Trigonal LiK2BiI6 from first principles

This crystal was modelled from LiAg2BiCl6 (R3) by replacing Ag by K, then replacing Cl by I.

Structure relaxed by PBEsol in our DFT code. Relaxed separately: the machine-learned potential PET-MAD-S 1.6 and PBEsol+D3(BJ) (GPAW).

Computing times, on virtual CPUs of a shared AMD EPYC server
Method | k-points | One run
PBEsol (our DFT code) | 5×5×5 | 76 s on 1 CPU
PBEsol+D3(BJ) (GPAW) | 5×5×5 | not given
PET-MAD-S 1.6 | n/a | under 1 s on 1 CPU
One run is the wall time to compute the 10-atom cell from scratch, at fixed geometry with those k-points, plus any analysis of its bands, orbitals and charges, which differs between methods.

Spin-orbit coupling is left out of the properties listed below, though the crystal holds Bi and I. The formation energy's elemental references include the I2 molecule.

The crystal is trigonal (R3). Its primitive cell in POSCAR format:
LiK2BiI6
1.0
4.1373 2.3887 6.7498
-4.1373 2.3887 6.7498
0 -4.7773 6.7498
Li I K Bi
1 6 2 1
Direct
0.0015 0.0015 0.0015
0.3347 0.1476 0.7361
0.1476 0.7361 0.3347
0.7361 0.3347 0.1476
0.2374 0.662 0.8373
0.662 0.8373 0.2374
0.8373 0.2374 0.662
0.7813 0.7813 0.7813
0.2743 0.2743 0.2743
0.4959 0.4959 0.4959

Method | Band gap (eV) | Formation energy (eV/atom) | Volume per atom (Å³) | Mean static permittivity
PBEsol | 2.42 | −1.181 | 40.02 | 15.9
PET-MAD-S 1.6 | n/a | −1.306 | 42.47 | n/a
PBEsol+D3(BJ) | 2.44 | −1.363 | 37.37 | n/a

In PBEsol the gap is indirect; the valence edge is mainly I p; the conduction edge is mainly Bi p and I p. r2SCAN in our DFT code has no result, as its relaxation didn't settle in 14 steps. rMS-RPBEl in the program VASP has no result, as its relaxation didn't settle in 14 steps.

At 0 K, PBEsol finds no imaginary vibration at the zone centre, though PET-MAD-S 1.6 finds almost no stiffness against one strain.